Relaxed structures: PbFCl

In PbFCl, every Pb atom was replaced by Ge, Sr or Ba. Each began in the structure of PbFCl, and the atoms and the lattice relaxed within its symmetry.

GeFCl (P4/nmm), unstable to distortion according to a learned potential, relaxed in r2SCAN (VASP) (doubtful):
{"group": "P4/nmm", "origin": 2, "cell": {"a": 3.7, "c": 7.547}, "sites": [["Cl", "2c", 0.25, 0.25, 0.3338], ["F", "2a", 0.25, 0.75, 0], ["Ge", "2c", 0.25, 0.25, 0.8133]]}

GeFCl (P4/nmm), unstable to distortion according to a learned potential, relaxed in LDA (GPAW):
{"group": "P4/nmm", "origin": 2, "cell": {"a": 3.646, "c": 6.998}, "sites": [["Cl", "2c", 0.25, 0.25, 0.3474], ["F", "2a", 0.25, 0.75, 0], ["Ge", "2c", 0.25, 0.25, 0.802]]}

BaFCl (P4/nmm), held on the lattice of PbFCl, relaxed in r2SCAN (VASP):
{"group": "P4/nmm", "origin": 2, "cell": {"a": 4.107, "c": 7.252}, "sites": [["Ba", "2c", 0.25, 0.25, 0.7881], ["Cl", "2c", 0.25, 0.25, 0.3602], ["F", "2a", 0.25, 0.75, 0]]}

BaFCl (P4/nmm), held on the lattice of PbFCl, relaxed in LDA (GPAW):
{"group": "P4/nmm", "origin": 2, "cell": {"a": 4.008, "c": 7.06}, "sites": [["Ba", "2c", 0.25, 0.25, 0.7858], ["Cl", "2c", 0.25, 0.25, 0.3612], ["F", "2a", 0.25, 0.75, 0]]}
